Relaxed structures: La6C2BiSb

In La6C2BiSb, every Bi atom was replaced by In or Sn. Each began in the structure of La6C2BiSb, and the atoms and the lattice relaxed within its symmetry.

La6C2BiSb (Fm-3m), relaxed in AM05 (VASP):
{"group": "Fm-3m", "cell": {"a": 10.272}, "sites": [["Bi", "4a", 0, 0, 0], ["C", "8c", 0.25, 0.25, 0.25], ["La", "24d", 0, 0.25, 0.25], ["Sb", "4b", 0, 0, 0.5]]}

La6C2BiSb (Fm-3m), relaxed in mBEEF (VASP):
{"group": "Fm-3m", "cell": {"a": 10.342}, "sites": [["Bi", "4a", 0, 0, 0], ["C", "8c", 0.25, 0.25, 0.25], ["La", "24d", 0, 0.25, 0.25], ["Sb", "4b", 0, 0, 0.5]]}

La6C2BiSb (Fm-3m), relaxed in HSE03 (our DFT code):
{"group": "Fm-3m", "cell": {"a": 10.401}, "sites": [["Bi", "4a", 0, 0, 0], ["C", "8c", 0.25, 0.25, 0.25], ["La", "24d", 0, 0.25, 0.25], ["Sb", "4b", 0, 0, 0.5]]}

La6C2BiSb (Fm-3m), relaxed in WC (SIESTA):
{"group": "Fm-3m", "cell": {"a": 10.331}, "sites": [["Bi", "4a", 0, 0, 0], ["C", "8c", 0.25, 0.25, 0.25], ["La", "24d", 0, 0.25, 0.25], ["Sb", "4b", 0, 0, 0.5]]}

La6C2InSb (Fm-3m), relaxed in PBEsol (our DFT code):
{"group": "Fm-3m", "cell": {"a": 10.284}, "sites": [["C", "8c", 0.25, 0.25, 0.25], ["In", "4a", 0, 0, 0], ["La", "24d", 0, 0.25, 0.25], ["Sb", "4b", 0, 0, 0.5]]}

La6C2InSb (Fm-3m), relaxed in AM05 (VASP):
{"group": "Fm-3m", "cell": {"a": 10.292}, "sites": [["C", "8c", 0.25, 0.25, 0.25], ["In", "4a", 0, 0, 0], ["La", "24d", 0, 0.25, 0.25], ["Sb", "4b", 0, 0, 0.5]]}

La6C2InSb (Fm-3m), relaxed in mBEEF (VASP):
{"group": "Fm-3m", "cell": {"a": 10.37}, "sites": [["C", "8c", 0.25, 0.25, 0.25], ["In", "4a", 0, 0, 0], ["La", "24d", 0, 0.25, 0.25], ["Sb", "4b", 0, 0, 0.5]]}

La6C2InSb (Fm-3m), relaxed in HSE06 (our DFT code):
{"group": "Fm-3m", "cell": {"a": 10.431}, "sites": [["C", "8c", 0.25, 0.25, 0.25], ["In", "4a", 0, 0, 0], ["La", "24d", 0, 0.25, 0.25], ["Sb", "4b", 0, 0, 0.5]]}

La6C2SnSb (Fm-3m), relaxed in PBEsol (our DFT code):
{"group": "Fm-3m", "cell": {"a": 10.259}, "sites": [["C", "8c", 0.25, 0.25, 0.25], ["La", "24d", 0, 0.25, 0.25], ["Sb", "4b", 0, 0, 0.5], ["Sn", "4a", 0, 0, 0]]}

La6C2SnSb (Fm-3m), relaxed in AM05 (VASP):
{"group": "Fm-3m", "cell": {"a": 10.265}, "sites": [["C", "8c", 0.25, 0.25, 0.25], ["La", "24d", 0, 0.25, 0.25], ["Sb", "4b", 0, 0, 0.5], ["Sn", "4a", 0, 0, 0]]}

La6C2SnSb (Fm-3m), relaxed in mBEEF (VASP):
{"group": "Fm-3m", "cell": {"a": 10.337}, "sites": [["C", "8c", 0.25, 0.25, 0.25], ["La", "24d", 0, 0.25, 0.25], ["Sb", "4b", 0, 0, 0.5], ["Sn", "4a", 0, 0, 0]]}

La6C2SnSb (Fm-3m), relaxed in HSE06 (our DFT code):
{"group": "Fm-3m", "cell": {"a": 10.392}, "sites": [["C", "8c", 0.25, 0.25, 0.25], ["La", "24d", 0, 0.25, 0.25], ["Sb", "4b", 0, 0, 0.5], ["Sn", "4a", 0, 0, 0]]}

La6C2SnSb (Fm-3m), relaxed in HSE03 (our DFT code):
{"group": "Fm-3m", "cell": {"a": 10.397}, "sites": [["C", "8c", 0.25, 0.25, 0.25], ["La", "24d", 0, 0.25, 0.25], ["Sb", "4b", 0, 0, 0.5], ["Sn", "4a", 0, 0, 0]]}

La6C2SnSb (Fm-3m), relaxed in WC (SIESTA):
{"group": "Fm-3m", "cell": {"a": 10.322}, "sites": [["C", "8c", 0.25, 0.25, 0.25], ["La", "24d", 0, 0.25, 0.25], ["Sb", "4b", 0, 0, 0.5], ["Sn", "4a", 0, 0, 0]]}
